Relaxed structures: WMoPt2

In WMoPt2, every Pt atom was replaced by Al or Ru. Each began in the structure of WMoPt2, and the atoms and the lattice relaxed within its symmetry.

WMoPt2 (Pmmm), relaxed in PBEsol (VASP):
{"group": "Pmmm", "cell": {"a": 2.704, "b": 4.102, "c": 5.409}, "sites": [["Mo", "1c", 0, 0, 0.5], ["Pt", "2t", 0.5, 0.5, 0.2504], ["W", "1a", 0, 0, 0]]}

WMoPt2 (Pmmm), relaxed in optPBE-vdW (VASP):
{"group": "Pmmm", "cell": {"a": 2.744, "b": 4.158, "c": 5.491}, "sites": [["Mo", "1c", 0, 0, 0.5], ["Pt", "2t", 0.5, 0.5, 0.2503], ["W", "1a", 0, 0, 0]]}

WMoPt2 (Pmmm), relaxed in LDA (GPAW):
{"group": "Pmmm", "cell": {"a": 2.684, "b": 4.072, "c": 5.37}, "sites": [["Mo", "1c", 0, 0, 0.5], ["Pt", "2t", 0.5, 0.5, 0.2503], ["W", "1a", 0, 0, 0]]}

WMoPt2 (Pmmm), relaxed in revTPSS (VASP):
{"group": "Pmmm", "cell": {"a": 2.701, "b": 4.102, "c": 5.408}, "sites": [["Mo", "1c", 0, 0, 0.5], ["Pt", "2t", 0.5, 0.5, 0.2496], ["W", "1a", 0, 0, 0]]}

WMoPt2 (Pmmm), relaxed in optB88-vdW (SIESTA):
{"group": "Pmmm", "cell": {"a": 2.739, "b": 4.144, "c": 5.481}, "sites": [["Mo", "1c", 0, 0, 0.5], ["Pt", "2t", 0.5, 0.5, 0.2503], ["W", "1a", 0, 0, 0]]}

WMoAl2 (Pmmm), unstable to distortion according to a learned potential, relaxed in PBEsol (VASP):
{"group": "Pmmm", "cell": {"a": 2.693, "b": 4.158, "c": 5.387}, "sites": [["Al", "2t", 0.5, 0.5, 0.2501], ["Mo", "1c", 0, 0, 0.5], ["W", "1a", 0, 0, 0]]}

WMoAl2 (Pmmm), unstable to distortion according to a learned potential, relaxed in optPBE-vdW (VASP):
{"group": "Pmmm", "cell": {"a": 2.725, "b": 4.192, "c": 5.451}, "sites": [["Al", "2t", 0.5, 0.5, 0.25], ["Mo", "1c", 0, 0, 0.5], ["W", "1a", 0, 0, 0]]}

WMoAl2 (Pmmm), unstable to distortion according to a learned potential, relaxed in LDA (GPAW):
{"group": "Pmmm", "cell": {"a": 2.672, "b": 4.13, "c": 5.344}, "sites": [["Al", "2t", 0.5, 0.5, 0.2501], ["Mo", "1c", 0, 0, 0.5], ["W", "1a", 0, 0, 0]]}

WMoAl2 (Pmmm), unstable to distortion according to a learned potential, relaxed in revTPSS (VASP):
{"group": "Pmmm", "cell": {"a": 2.692, "b": 4.157, "c": 5.391}, "sites": [["Al", "2t", 0.5, 0.5, 0.2494], ["Mo", "1c", 0, 0, 0.5], ["W", "1a", 0, 0, 0]]}

WMoAl2 (Pmmm), unstable to distortion according to a learned potential, relaxed in optB88-vdW (SIESTA):
{"group": "Pmmm", "cell": {"a": 2.726, "b": 4.22, "c": 5.454}, "sites": [["Al", "2t", 0.5, 0.5, 0.2497], ["Mo", "1c", 0, 0, 0.5], ["W", "1a", 0, 0, 0]]}

WMoRu2 (Pmmm), relaxed in PBEsol (VASP):
{"group": "Pmmm", "cell": {"a": 2.762, "b": 3.793, "c": 5.525}, "sites": [["Mo", "1c", 0, 0, 0.5], ["Ru", "2t", 0.5, 0.5, 0.2505], ["W", "1a", 0, 0, 0]]}

WMoRu2 (Pmmm), relaxed in optPBE-vdW (VASP):
{"group": "Pmmm", "cell": {"a": 2.798, "b": 3.838, "c": 5.598}, "sites": [["Mo", "1c", 0, 0, 0.5], ["Ru", "2t", 0.5, 0.5, 0.2503], ["W", "1a", 0, 0, 0]]}

WMoRu2 (Pmmm), relaxed in LDA (GPAW):
{"group": "Pmmm", "cell": {"a": 2.737, "b": 3.77, "c": 5.475}, "sites": [["Mo", "1c", 0, 0, 0.5], ["Ru", "2t", 0.5, 0.5, 0.2505], ["W", "1a", 0, 0, 0]]}

WMoRu2 (Pmmm), relaxed in revTPSS (VASP):
{"group": "Pmmm", "cell": {"a": 2.761, "b": 3.792, "c": 5.526}, "sites": [["Mo", "1c", 0, 0, 0.5], ["Ru", "2t", 0.5, 0.5, 0.2486], ["W", "1a", 0, 0, 0]]}

WMoRu2 (Pmmm), relaxed in optB88-vdW (SIESTA):
{"group": "Pmmm", "cell": {"a": 2.795, "b": 3.841, "c": 5.591}, "sites": [["Mo", "1c", 0, 0, 0.5], ["Ru", "2t", 0.5, 0.5, 0.2502], ["W", "1a", 0, 0, 0]]}

WMoRu2 (Pmmm), held on the lattice of WMoPt2, relaxed in r2SCAN (VASP):
{"group": "Pmmm", "cell": {"a": 2.715, "b": 4.139, "c": 5.433}, "sites": [["Mo", "1c", 0, 0, 0.5], ["Ru", "2t", 0.5, 0.5, 0.2495], ["W", "1a", 0, 0, 0]]}

WMoRu2 (Pmmm), held on the lattice of WMoPt2, relaxed in PBEsol (VASP):
{"group": "Pmmm", "cell": {"a": 2.704, "b": 4.102, "c": 5.409}, "sites": [["Mo", "1c", 0, 0, 0.5], ["Ru", "2t", 0.5, 0.5, 0.25], ["W", "1a", 0, 0, 0]]}

WMoRu2 (Pmmm), held on the lattice of WMoPt2, relaxed in optPBE-vdW (VASP):
{"group": "Pmmm", "cell": {"a": 2.744, "b": 4.158, "c": 5.491}, "sites": [["Mo", "1c", 0, 0, 0.5], ["Ru", "2t", 0.5, 0.5, 0.2496], ["W", "1a", 0, 0, 0]]}

WMoRu2 (Pmmm), held on the lattice of WMoPt2, relaxed in LDA (GPAW):
{"group": "Pmmm", "cell": {"a": 2.684, "b": 4.072, "c": 5.37}, "sites": [["Mo", "1c", 0, 0, 0.5], ["Ru", "2t", 0.5, 0.5, 0.25], ["W", "1a", 0, 0, 0]]}

WMoRu2 (Pmmm), held on the lattice of WMoPt2, relaxed in revTPSS (VASP):
{"group": "Pmmm", "cell": {"a": 2.702, "b": 4.102, "c": 5.408}, "sites": [["Mo", "1c", 0, 0, 0.5], ["Ru", "2t", 0.5, 0.5, 0.2477], ["W", "1a", 0, 0, 0]]}

WMoRu2 (Pmmm), held on the lattice of WMoPt2, relaxed in optB88-vdW (SIESTA):
{"group": "Pmmm", "cell": {"a": 2.739, "b": 4.144, "c": 5.481}, "sites": [["Mo", "1c", 0, 0, 0.5], ["Ru", "2t", 0.5, 0.5, 0.2497], ["W", "1a", 0, 0, 0]]}
